Trigonal Ag2Zn3 from first principles

This crystal was modelled from Au2Zn3 (P-3m1) by replacing Au by Ag.

Our DFT code relaxed the cell in r2SCAN, with our DFT code's soft PAW datasets, plane waves to 500 eV, Gaussian smearing of 0.1 eV. A copy was also relaxed with the hybrid HSE06 (our DFT code), PBEsol (our DFT code) and the machine-learned potential PET-MAD-S 1.6.

Computing times, on virtual CPUs of a shared AMD EPYC server
Method | k-points | One run
r2SCAN (our DFT code) | 10×10×7 | 30 s on 1 CPU
r2SCAN (VASP) | 10×10×7 | not given
PBEsol (our DFT code) | 10×10×7 | 25 s on 1 CPU
r2SCAN+SOC (our DFT code) | 10×10×7 | 57 s on 1 CPU
HSE06 (our DFT code) | 8×8×6 | 34 s on 4 CPUs
PET-MAD-S 1.6 | n/a | under 1 s on 1 CPU
One run is the wall time to compute the 5-atom cell from scratch, at fixed geometry with those k-points, plus any analysis of its bands, orbitals and charges, which differs between methods.

A machine-learned potential finds that this structure, once disturbed, distorts and gains at least 48 meV per atom. HSE06 tends to make a metal's bands too wide and its moments too large, so a GGA is often nearer to measurement. The density of states is a broadened average over interpolated bands, and can be 20% or more from the value at the Fermi level itself.

The crystal is trigonal, P-3m1 (No. 164), with a = 4.334 Å, c = 5.299 Å. Its sites are Zn 1a (0, 0, 0), 2d (2/3, 1/3, 0.366); Ag 2d (1/3, 2/3, 0.149).

At 0 K, HSE06 finds no imaginary vibration at the zone centre, though PET-MAD-S 1.6 finds it unstable, with imaginary vibration in a supercell of 40 atoms (down to 31i cm⁻¹). In r2SCAN it is unstable against its elements.

Property | r2SCAN | HSE06 | PBEsol | PET-MAD-S 1.6
Formation energy (eV/atom) | 0.069 | 0.043 | 0.055 | 0.050
Volume per atom (Å³) | 17.24 | 17.88 | 16.90 | 17.28
Bulk modulus (GPa) | n/a | n/a | 90 | 80
Density of states at E_F (states/eV per atom) | 0.34 | 0.32 | 0.35 | n/a
Highest phonon at Γ (cm⁻¹) | n/a | 190 | 206 | 199

It has no band gap in r2SCAN. It has none in HSE06 either.